Relaxed structures: SnPbGe2Si16

Biaxial strain was applied to SnPbGe2Si16 in the (001) plane. Positive strain is tensile. Indices refer to the conventional cell of the ordered crystal (Pm). On the hexagonal axes of the simpler crystal in which Pb and Sn aren't told apart, (001) is of the type {0001}. The atoms and the rest of the lattice relaxed, so that the only stress is the imposed one.

SnPbGe2Si16 (Pm), relaxed in PBE (VASP):
{"group": "Pm", "cell": {"a": 6.831, "b": 4.003, "c": 16.406, "beta": 97.7}, "sites": [["Ge", "1a", 0.951, 0, 0.8583], ["Ge", "1b", 0.4524, 0.5, 0.8574], ["Pb", "1b", 0.0026, 0.5, 0.5015], ["Si", "1a", 0.0978, 0, 0.2878], ["Si", "1a", 0.1472, 0, 0.4319], ["Si", "1a", 0.3026, 0, 0.9062], ["Si", "1a", 0.35, 0, 0.0514], ["Si", "1a", 0.5527, 0, 0.6615], ["Si", "1a", 0.6996, 0, 0.0977], ["Si", "1a", 0.7472, 0, 0.2435], ["Si", "1a", 0.9019, 0, 0.7089], ["Si", "1b", 0.0544, 0.5, 0.6655], ["Si", "1b", 0.2, 0.5, 0.0966], ["Si", "1b", 0.2473, 0.5, 0.2421], ["Si", "1b", 0.4044, 0.5, 0.7081], ["Si", "1b", 0.5965, 0.5, 0.2888], ["Si", "1b", 0.6382, 0.5, 0.4332], ["Si", "1b", 0.8025, 0.5, 0.9074], ["Si", "1b", 0.8496, 0.5, 0.0524], ["Sn", "1a", 0.5021, 0, 0.4999]]}

SnPbGe2Si16 (Pm), +1.5% biaxial strain in the (001) plane, relaxed in PBE (VASP):
{"group": "Pm", "cell": {"a": 6.933, "b": 4.063, "c": 16.321, "beta": 97.87}, "sites": [["Ge", "1a", 0.9511, 0, 0.8587], ["Ge", "1b", 0.4524, 0.5, 0.8579], ["Pb", "1b", 0.002, 0.5, 0.5003], ["Si", "1a", 0.0978, 0, 0.2875], ["Si", "1a", 0.1478, 0, 0.4326], ["Si", "1a", 0.3023, 0, 0.9058], ["Si", "1a", 0.3503, 0, 0.0519], ["Si", "1a", 0.553, 0, 0.6619], ["Si", "1a", 0.6997, 0, 0.0974], ["Si", "1a", 0.7476, 0, 0.244], ["Si", "1a", 0.9019, 0, 0.7084], ["Si", "1b", 0.0545, 0.5, 0.6657], ["Si", "1b", 0.1998, 0.5, 0.0963], ["Si", "1b", 0.2476, 0.5, 0.2426], ["Si", "1b", 0.404, 0.5, 0.7075], ["Si", "1b", 0.5964, 0.5, 0.2885], ["Si", "1b", 0.6382, 0.5, 0.434], ["Si", "1b", 0.8022, 0.5, 0.9069], ["Si", "1b", 0.8499, 0.5, 0.0528], ["Sn", "1a", 0.5017, 0, 0.4991]]}

SnPbGe2Si16 (Pm), +3% biaxial strain in the (001) plane, relaxed in PBE (VASP):
{"group": "Pm", "cell": {"a": 7.035, "b": 4.123, "c": 16.244, "beta": 98.05}, "sites": [["Ge", "1a", 0.9515, 0, 0.8593], ["Ge", "1b", 0.4527, 0.5, 0.8585], ["Pb", "1b", 0.0015, 0.5, 0.4994], ["Si", "1a", 0.098, 0, 0.2874], ["Si", "1a", 0.148, 0, 0.4335], ["Si", "1a", 0.3019, 0, 0.9051], ["Si", "1a", 0.3508, 0, 0.0521], ["Si", "1a", 0.553, 0, 0.6624], ["Si", "1a", 0.6993, 0, 0.0969], ["Si", "1a", 0.7483, 0, 0.2444], ["Si", "1a", 0.9014, 0, 0.7081], ["Si", "1b", 0.0545, 0.5, 0.6661], ["Si", "1b", 0.1994, 0.5, 0.0957], ["Si", "1b", 0.2484, 0.5, 0.243], ["Si", "1b", 0.4031, 0.5, 0.7072], ["Si", "1b", 0.5965, 0.5, 0.2885], ["Si", "1b", 0.6383, 0.5, 0.4348], ["Si", "1b", 0.8018, 0.5, 0.9061], ["Si", "1b", 0.8505, 0.5, 0.053], ["Sn", "1a", 0.5013, 0, 0.4984]]}

SnPbGe2Si16 (Pm), +4.5% biaxial strain in the (001) plane, relaxed in PBE (VASP):
{"group": "Pm", "cell": {"a": 7.138, "b": 4.183, "c": 16.166, "beta": 98.21}, "sites": [["Ge", "1a", 0.9518, 0, 0.8596], ["Ge", "1b", 0.4529, 0.5, 0.8588], ["Pb", "1b", 0.0012, 0.5, 0.4984], ["Si", "1a", 0.0977, 0, 0.2874], ["Si", "1a", 0.1485, 0, 0.4343], ["Si", "1a", 0.3018, 0, 0.9046], ["Si", "1a", 0.351, 0, 0.0524], ["Si", "1a", 0.5532, 0, 0.6628], ["Si", "1a", 0.6991, 0, 0.0965], ["Si", "1a", 0.7483, 0, 0.245], ["Si", "1a", 0.9013, 0, 0.7075], ["Si", "1b", 0.0546, 0.5, 0.6664], ["Si", "1b", 0.1993, 0.5, 0.0954], ["Si", "1b", 0.2483, 0.5, 0.2435], ["Si", "1b", 0.4028, 0.5, 0.7067], ["Si", "1b", 0.5962, 0.5, 0.2884], ["Si", "1b", 0.6386, 0.5, 0.4356], ["Si", "1b", 0.8017, 0.5, 0.9056], ["Si", "1b", 0.8507, 0.5, 0.0533], ["Sn", "1a", 0.501, 0, 0.4976]]}

SnPbGe2Si16 (Pm), +4.5% biaxial strain in the (001) plane, other dimensions held, relaxed in PBE (VASP):
{"group": "Pm", "cell": {"a": 7.138, "b": 4.183, "c": 16.42, "beta": 98.05}, "sites": [["Ge", "1a", 0.9518, 0, 0.8594], ["Ge", "1b", 0.453, 0.5, 0.8586], ["Pb", "1b", 0.0013, 0.5, 0.4987], ["Si", "1a", 0.0977, 0, 0.2878], ["Si", "1a", 0.1481, 0, 0.4336], ["Si", "1a", 0.3021, 0, 0.9053], ["Si", "1a", 0.3508, 0, 0.052], ["Si", "1a", 0.5533, 0, 0.6622], ["Si", "1a", 0.6992, 0, 0.0971], ["Si", "1a", 0.748, 0, 0.2444], ["Si", "1a", 0.9018, 0, 0.7082], ["Si", "1b", 0.0548, 0.5, 0.6659], ["Si", "1b", 0.1993, 0.5, 0.096], ["Si", "1b", 0.248, 0.5, 0.243], ["Si", "1b", 0.4033, 0.5, 0.7073], ["Si", "1b", 0.596, 0.5, 0.2887], ["Si", "1b", 0.6382, 0.5, 0.4349], ["Si", "1b", 0.8019, 0.5, 0.9063], ["Si", "1b", 0.8505, 0.5, 0.0529], ["Sn", "1a", 0.5009, 0, 0.4977]]}
